Relaxed structures: Sn2GeSTe2

Films of Sn2GeSTe2 with (11-20) faces were cut to different thicknesses. Each has the bulk's composition, and bare surfaces. The in-plane lattice was held at the bulk's, and all atoms relaxed.

The (11-20) surface of Sn2GeSTe2 (P3m1), 4.2 Å film, relaxed in PBEsol (GPAW):
12
Lattice="10.4766 0 0 0 7.2913 0 0 0 15.1049" pbc="T T F"
Te 10.403 3.622 6.521
Te 3.759 5.987 6.467
Sn 8.481 6.268 6.543
Sn 1.789 1.251 6.726
Ge 5.311 3.629 6.688
S 6.924 1.117 7.056
S 6.924 4.762 8.049
Sn 1.789 4.897 8.379
Ge 5.311 7.275 8.417
Te 3.759 2.341 8.638
Sn 8.481 2.623 8.562
Te 10.403 7.267 8.584

The (11-20) surface of Sn2GeSTe2 (P3m1), 6.3 Å film, relaxed in PBEsol (GPAW):
18
Lattice="10.4766 0 0 0 7.2913 0 0 0 17.2099" pbc="T T F"
Te 0.092 3.584 6.45
Te 3.818 5.927 6.501
Sn 8.212 6.245 6.513
Sn 1.609 1.285 6.58
S 6.965 1.034 6.832
Ge 5.392 3.938 6.846
Ge 5.468 0.006 8.605
Te 3.695 2.329 8.605
Sn 8.584 2.406 8.605
Sn 1.863 4.785 8.605
S 6.959 4.942 8.605
Te 10.306 7.13 8.605
S 6.965 1.034 10.377
Ge 5.392 3.938 10.364
Sn 1.609 1.285 10.63
Te 3.818 5.927 10.709
Sn 8.212 6.245 10.697
Te 0.092 3.584 10.76

The (11-20) surface of Sn2GeSTe2 (P3m1), 8.4 Å film, relaxed in PBEsol (GPAW):
24
Lattice="10.4766 0 0 0 7.2913 0 0 0 19.3148" pbc="T T F"
Te 10.366 3.579 6.323
Te 3.852 6.021 6.421
Sn 1.751 1.294 6.549
Sn 8.319 6.174 6.653
S 6.917 1.095 6.845
Ge 5.414 3.782 6.855
Sn 1.776 4.847 8.244
Ge 5.362 0.029 8.369
Sn 8.506 2.513 8.415
S 6.923 4.817 8.469
Te 10.456 7.267 8.506
Te 3.693 2.329 8.563
S 6.923 1.171 10.846
Te 10.456 3.621 10.809
Te 3.693 5.975 10.751
Ge 5.362 3.675 10.946
Sn 8.506 6.159 10.9
Sn 1.776 1.201 11.071
Ge 5.414 0.137 12.46
S 6.917 4.741 12.47
Sn 8.319 2.529 12.662
Sn 1.751 4.94 12.765
Te 3.852 2.375 12.894
Te 10.366 7.224 12.991
